Relaxed structures: Mg5Zn

In Mg5Zn, one Zn atom in 8 was replaced by Al, Ga or Hg. All runs used one cell of 48 atoms, in which the atoms and the lattice relaxed.

Mg5Zn (R32), relaxed in HISS:
{"group": "R32", "cell": {"a": 5.391, "c": 15.228}, "sites": [["Mg", "6c", 0, 0, 0.1661], ["Mg", "9d", 0, 0.3406, 0], ["Zn", "3b", 0, 0, 0.5]]}

Mg5Zn (R32), relaxed in HSE06:
{"group": "R32", "cell": {"a": 5.388, "c": 15.231}, "sites": [["Mg", "6c", 0, 0, 0.1662], ["Mg", "9d", 0, 0.3402, 0], ["Zn", "3b", 0, 0, 0.5]]}

Al substituting for Zn in Mg5Zn (R32), 1 in 8, relaxed in r2SCAN:
{"group": "R32", "cell": {"a": 10.696, "c": 30.298}, "sites": [["Al", "3a", 0, 0, 0], ["Mg", "6c", 0, 0, 0.1674], ["Mg", "6c", 0, 0, 0.333], ["Mg", "18f", 0.0001, 0.6705, 0.7499], ["Mg", "18f", 0.0004, 0.5003, 0.167], ["Mg", "18f", 0.0006, 0.1707, 0.2501], ["Mg", "18f", 0.0017, 0.5006, 0.3328], ["Mg", "18f", 0.004, 0.1677, 0.9161], ["Mg", "18f", 0.0043, 0.1666, 0.4168], ["Zn", "3b", 0, 0, 0.5], ["Zn", "9d", 0, 0.4999, 0], ["Zn", "9e", 0, 0.5002, 0.5]]}

Al substituting for Zn in Mg5Zn (R32), 1 in 8, relaxed in PBEsol:
{"group": "R32", "cell": {"a": 10.683, "c": 30.253}, "sites": [["Al", "3a", 0, 0, 0], ["Mg", "6c", 0, 0, 0.1674], ["Mg", "6c", 0, 0, 0.3331], ["Mg", "18f", 0.0002, 0.6704, 0.75], ["Mg", "18f", 0.0004, 0.5004, 0.1669], ["Mg", "18f", 0.0006, 0.1706, 0.2501], ["Mg", "18f", 0.0019, 0.5007, 0.3329], ["Mg", "18f", 0.004, 0.1678, 0.916], ["Mg", "18f", 0.0043, 0.1666, 0.4168], ["Zn", "3b", 0, 0, 0.5], ["Zn", "9d", 0, 0.4999, 0], ["Zn", "9e", 0, 0.5002, 0.5]]}

Al substituting for Zn in Mg5Zn (R32), 1 in 8, relaxed in HISS:
{"group": "R32", "cell": {"a": 10.769, "c": 30.581}, "sites": [["Al", "3b", 0, 0, 0.5], ["Mg", "6c", 0, 0, 0.1668], ["Mg", "6c", 0, 0, 0.3328], ["Mg", "18f", 0.0001, 0.6701, 0.75], ["Mg", "18f", 0.0003, 0.5002, 0.6668], ["Mg", "18f", 0.0004, 0.1703, 0.7501], ["Mg", "18f", 0.0013, 0.5006, 0.833], ["Mg", "18f", 0.0035, 0.1673, 0.4163], ["Mg", "18f", 0.0037, 0.1666, 0.9167], ["Zn", "3a", 0, 0, 0], ["Zn", "9d", 0, 0.5002, 0], ["Zn", "9e", 0, 0.4996, 0.5]]}

Al substituting for Zn in Mg5Zn (R32), 1 in 8, relaxed in HSE06:
{"group": "R32", "cell": {"a": 10.766, "c": 30.579}, "sites": [["Al", "3a", 0, 0, 0], ["Mg", "6c", 0, 0, 0.1672], ["Mg", "6c", 0, 0, 0.3333], ["Mg", "18f", 0.0001, 0.67, 0.25], ["Mg", "18f", 0.0003, 0.5002, 0.1668], ["Mg", "18f", 0.0003, 0.1701, 0.2501], ["Mg", "18f", 0.0013, 0.5006, 0.3331], ["Mg", "18f", 0.0034, 0.1673, 0.9163], ["Mg", "18f", 0.0036, 0.1666, 0.4167], ["Zn", "3b", 0, 0, 0.5], ["Zn", "9d", 0, 0.4996, 0], ["Zn", "9e", 0, 0.5002, 0.5]]}

Ga substituting for Zn in Mg5Zn (R32), 1 in 8, relaxed in r2SCAN:
{"group": "R32", "cell": {"a": 10.698, "c": 30.255}, "sites": [["Ga", "3a", 0, 0, 0], ["Mg", "6c", 0, 0, 0.1674], ["Mg", "6c", 0, 0, 0.333], ["Mg", "18f", 0.0001, 0.6706, 0.25], ["Mg", "18f", 0.0003, 0.5002, 0.167], ["Mg", "18f", 0.0003, 0.1707, 0.2501], ["Mg", "18f", 0.0014, 0.5008, 0.3328], ["Mg", "18f", 0.004, 0.1665, 0.4167], ["Mg", "18f", 0.0041, 0.1674, 0.9162], ["Zn", "3b", 0, 0, 0.5], ["Zn", "9d", 0, 0.4995, 0], ["Zn", "9e", 0, 0.5001, 0.5]]}

Ga substituting for Zn in Mg5Zn (R32), 1 in 8, relaxed in PBEsol:
{"group": "R32", "cell": {"a": 10.683, "c": 30.213}, "sites": [["Ga", "3a", 0, 0, 0], ["Mg", "6c", 0, 0, 0.1673], ["Mg", "6c", 0, 0, 0.333], ["Mg", "18f", 0.0001, 0.6704, 0.75], ["Mg", "18f", 0.0003, 0.5002, 0.167], ["Mg", "18f", 0.0004, 0.1706, 0.25], ["Mg", "18f", 0.0016, 0.5009, 0.3329], ["Mg", "18f", 0.004, 0.1675, 0.9162], ["Mg", "18f", 0.0041, 0.1665, 0.4167], ["Zn", "3b", 0, 0, 0.5], ["Zn", "9d", 0, 0.4995, 0], ["Zn", "9e", 0, 0.5002, 0.5]]}

Ga substituting for Zn in Mg5Zn (R32), 1 in 8, relaxed in HISS:
{"group": "R32", "cell": {"a": 10.774, "c": 30.527}, "sites": [["Ga", "3a", 0, 0, 0], ["Mg", "6c", 0, 0, 0.1672], ["Mg", "6c", 0, 0, 0.3332], ["Mg", "18f", 0.0002, 0.1703, 0.2501], ["Mg", "18f", 0.0002, 0.5001, 0.1668], ["Mg", "18f", 0.0003, 0.6703, 0.25], ["Mg", "18f", 0.001, 0.5007, 0.333], ["Mg", "18f", 0.0033, 0.1664, 0.4167], ["Mg", "18f", 0.0036, 0.1671, 0.9163], ["Zn", "3b", 0, 0, 0.5], ["Zn", "9d", 0, 0.4993, 0], ["Zn", "9e", 0, 0.5002, 0.5]]}

Ga substituting for Zn in Mg5Zn (R32), 1 in 8, relaxed in HSE06:
{"group": "R32", "cell": {"a": 10.771, "c": 30.528}, "sites": [["Ga", "3b", 0, 0, 0.5], ["Mg", "6c", 0, 0, 0.1667], ["Mg", "6c", 0, 0, 0.3329], ["Mg", "18f", 0.0002, 0.1701, 0.75], ["Mg", "18f", 0.0002, 0.5001, 0.6668], ["Mg", "18f", 0.0002, 0.6701, 0.75], ["Mg", "18f", 0.0011, 0.5007, 0.8331], ["Mg", "18f", 0.0032, 0.1665, 0.9167], ["Mg", "18f", 0.0034, 0.1672, 0.4163], ["Zn", "3a", 0, 0, 0], ["Zn", "9d", 0, 0.5002, 0], ["Zn", "9e", 0, 0.4993, 0.5]]}

Hg substituting for Zn in Mg5Zn (R32), 1 in 8, relaxed in r2SCAN:
{"group": "R32", "cell": {"a": 10.707, "c": 30.279}, "sites": [["Hg", "3b", 0, 0, 0.5], ["Mg", "6c", 0, 0, 0.167], ["Mg", "6c", 0, 0, 0.3325], ["Mg", "18f", 0.0001, 0.5001, 0.667], ["Mg", "18f", 0.0001, 0.1706, 0.7501], ["Mg", "18f", 0.0002, 0.6709, 0.7499], ["Mg", "18f", 0.0024, 0.5012, 0.8328], ["Mg", "18f", 0.0039, 0.1665, 0.9168], ["Mg", "18f", 0.0045, 0.1681, 0.4157], ["Zn", "3a", 0, 0, 0], ["Zn", "9d", 0, 0.5002, 0], ["Zn", "9e", 0, 0.4999, 0.5]]}

Hg substituting for Zn in Mg5Zn (R32), 1 in 8, relaxed in PBEsol:
{"group": "R32", "cell": {"a": 10.687, "c": 30.246}, "sites": [["Hg", "3b", 0, 0, 0.5], ["Mg", "6c", 0, 0, 0.1669], ["Mg", "6c", 0, 0, 0.3326], ["Mg", "18f", 0, 0.5002, 0.3331], ["Mg", "18f", 0.0001, 0.1704, 0.7501], ["Mg", "18f", 0.0003, 0.6708, 0.7499], ["Mg", "18f", 0.0024, 0.5012, 0.8329], ["Mg", "18f", 0.0037, 0.1666, 0.9168], ["Mg", "18f", 0.0045, 0.1681, 0.4157], ["Zn", "3a", 0, 0, 0], ["Zn", "9d", 0, 0.5003, 0], ["Zn", "9e", 0, 0.5, 0.5]]}

Hg substituting for Zn in Mg5Zn (R32), 1 in 8, relaxed in HISS:
{"group": "R32", "cell": {"a": 10.787, "c": 30.528}, "sites": [["Hg", "3a", 0, 0, 0], ["Mg", "6c", 0, 0, 0.1672], ["Mg", "6c", 0, 0, 0.3332], ["Mg", "18f", 0, 0.5, 0.1668], ["Mg", "18f", 0.0001, 0.1702, 0.75], ["Mg", "18f", 0.0003, 0.6706, 0.2498], ["Mg", "18f", 0.0021, 0.5012, 0.3331], ["Mg", "18f", 0.0033, 0.1665, 0.4167], ["Mg", "18f", 0.004, 0.1678, 0.9159], ["Zn", "3b", 0, 0, 0.5], ["Zn", "9d", 0, 0.4999, 0], ["Zn", "9e", 0, 0.5002, 0.5]]}

Hg substituting for Zn in Mg5Zn (R32), 1 in 8, relaxed in HSE06:
{"group": "R32", "cell": {"a": 10.782, "c": 30.533}, "sites": [["Hg", "3b", 0, 0, 0.5], ["Mg", "6c", 0, 0, 0.1668], ["Mg", "6c", 0, 0, 0.3329], ["Mg", "18f", 0.0001, 0.5, 0.6667], ["Mg", "18f", 0.0001, 0.17, 0.25], ["Mg", "18f", 0.0003, 0.6704, 0.7499], ["Mg", "18f", 0.0021, 0.5013, 0.8331], ["Mg", "18f", 0.0032, 0.1665, 0.9167], ["Mg", "18f", 0.0038, 0.1678, 0.4159], ["Zn", "3a", 0, 0, 0], ["Zn", "9d", 0, 0.5002, 0], ["Zn", "9e", 0, 0.4999, 0.5]]}
